Relaxed structures: La10In3Sb3

One point defect at a time was put into La10In3Sb3: In-on-La antisite (14-fold site); In interstitial. The perfect cell has 32 atoms. Its lattice was held, and the atoms relaxed.

La10In3Sb3 (P-62m), relaxed in r2SCAN+rVV10:
{"group": "P-62m", "cell": {"a": 9.52, "c": 6.826}, "sites": [["In", "3f", 0, 0.6078, 0], ["La", "3f", 0, 0.2486, 0], ["La", "3g", 0, 0.7544, 0.5], ["La", "4h", "1/3", "2/3", 0.2663], ["Sb", "3g", 0, 0.3851, 0.5]]}

A neutral In-on-La antisite (14-fold site) in La10In3Sb3 (P-62m), 32-atom cell, relaxed in r2SCAN:
{"group": "P3", "cell": {"a": 9.547, "c": 13.831}, "sites": [["In", "1b", "1/3", "2/3", 0.1065], ["In", "3d", 0.0023, 0.6144, 0.0007], ["In", "3d", 0.0059, 0.6084, 0.5019], ["La", "1b", "1/3", "2/3", 0.3659], ["La", "1b", "1/3", "2/3", 0.6295], ["La", "1b", "1/3", "2/3", 0.8694], ["La", "1c", "2/3", "1/3", 0.1268], ["La", "1c", "2/3", "1/3", 0.3788], ["La", "1c", "2/3", "1/3", 0.6354], ["La", "1c", "2/3", "1/3", 0.8674], ["La", "3d", 0.0007, 0.7543, 0.7514], ["La", "3d", 0.0252, 0.731, 0.2379], ["La", "3d", 0.2488, 0.0031, 0.4983], ["La", "3d", 0.2593, 0.002, 0.0057], ["Sb", "3d", 0.0006, 0.386, 0.752], ["Sb", "3d", 0.3823, 0.0294, 0.2589]]}

A neutral In-on-La antisite (14-fold site) in La10In3Sb3 (P-62m), 32-atom cell, relaxed in PBEsol:
{"group": "P3", "cell": {"a": 9.477, "c": 13.165}, "sites": [["In", "1b", "1/3", "2/3", 0.1076], ["In", "3d", 0.0001, 0.6148, 0.9996], ["In", "3d", 0.0036, 0.6081, 0.5009], ["La", "1b", "1/3", "2/3", 0.3597], ["La", "1b", "1/3", "2/3", 0.6335], ["La", "1b", "1/3", "2/3", 0.8624], ["La", "1c", "2/3", "1/3", 0.1359], ["La", "1c", "2/3", "1/3", 0.3691], ["La", "1c", "2/3", "1/3", 0.6364], ["La", "1c", "2/3", "1/3", 0.865], ["La", "3d", 0.001, 0.7521, 0.7513], ["La", "3d", 0.0016, 0.2654, 0.0067], ["La", "3d", 0.0121, 0.7384, 0.2433], ["La", "3d", 0.2504, 0.0014, 0.4989], ["Sb", "3d", 0.3826, 0.0149, 0.2585], ["Sb", "3d", 0.3845, 0.0007, 0.751]]}

A neutral In-on-La antisite (14-fold site) in La10In3Sb3 (P-62m), 32-atom cell, relaxed in r2SCAN+rVV10:
{"group": "P3", "cell": {"a": 9.52, "c": 13.653}, "sites": [["In", "1b", "1/3", "2/3", 0.1066], ["In", "3d", 0.0019, 0.6132, 0.0008], ["In", "3d", 0.0052, 0.6076, 0.5016], ["La", "1b", "1/3", "2/3", 0.3629], ["La", "1b", "1/3", "2/3", 0.6303], ["La", "1b", "1/3", "2/3", 0.8675], ["La", "1c", "2/3", "1/3", 0.1282], ["La", "1c", "2/3", "1/3", 0.3773], ["La", "1c", "2/3", "1/3", 0.6351], ["La", "1c", "2/3", "1/3", 0.8676], ["La", "3d", 0.0011, 0.7543, 0.7513], ["La", "3d", 0.0208, 0.7365, 0.24], ["La", "3d", 0.2475, 0.0022, 0.498], ["La", "3d", 0.258, 0.0007, 0.006], ["Sb", "3d", 0.3841, 0.0251, 0.2586], ["Sb", "3d", 0.3854, 0.0001, 0.7518]]}

A neutral In interstitial in La10In3Sb3 (P-62m), 32-atom cell, relaxed in r2SCAN:
{"group": "P31m", "cell": {"a": 9.547, "c": 13.831}, "sites": [["In", "1a", 0, 0, 0.0449], ["In", "3c", 0, 0.6101, 0.5029], ["In", "3c", 0, 0.6747, 0.0022], ["La", "2b", "1/3", "2/3", 0.1435], ["La", "2b", "1/3", "2/3", 0.3716], ["La", "2b", "1/3", "2/3", 0.6339], ["La", "2b", "1/3", "2/3", 0.8607], ["La", "3c", 0, 0.2485, 0.5031], ["La", "3c", 0, 0.3447, 0.0022], ["La", "3c", 0, 0.7447, 0.7576], ["La", "3c", 0, 0.7497, 0.246], ["Sb", "3c", 0, 0.3864, 0.7498], ["Sb", "3c", 0, 0.3888, 0.2556]]}

A neutral In interstitial in La10In3Sb3 (P-62m), 32-atom cell, relaxed in PBEsol:
{"group": "P31m", "cell": {"a": 9.477, "c": 13.165}, "sites": [["In", "1a", 0, 0, 0.0237], ["In", "3c", 0, 0.6122, 0.5031], ["In", "3c", 0, 0.6686, 0.0032], ["La", "2b", "1/3", "2/3", 0.1432], ["La", "2b", "1/3", "2/3", 0.371], ["La", "2b", "1/3", "2/3", 0.6351], ["La", "2b", "1/3", "2/3", 0.863], ["La", "3c", 0, 0.2528, 0.5032], ["La", "3c", 0, 0.3401, 0.0028], ["La", "3c", 0, 0.7468, 0.7583], ["La", "3c", 0, 0.7485, 0.2478], ["Sb", "3c", 0, 0.3864, 0.7472], ["Sb", "3c", 0, 0.387, 0.259]]}

A neutral In interstitial in La10In3Sb3 (P-62m), 32-atom cell, relaxed in r2SCAN+rVV10:
{"group": "P31m", "cell": {"a": 9.52, "c": 13.653}, "sites": [["In", "1a", 0, 0, 0.0398], ["In", "3c", 0, 0.6101, 0.5029], ["In", "3c", 0, 0.6745, 0.0024], ["La", "2b", "1/3", "2/3", 0.1431], ["La", "2b", "1/3", "2/3", 0.3718], ["La", "2b", "1/3", "2/3", 0.6339], ["La", "2b", "1/3", "2/3", 0.8615], ["La", "3c", 0, 0.2483, 0.5031], ["La", "3c", 0, 0.3448, 0.0024], ["La", "3c", 0, 0.7458, 0.7579], ["La", "3c", 0, 0.7498, 0.2463], ["Sb", "3c", 0, 0.3866, 0.7491], ["Sb", "3c", 0, 0.3885, 0.2565]]}
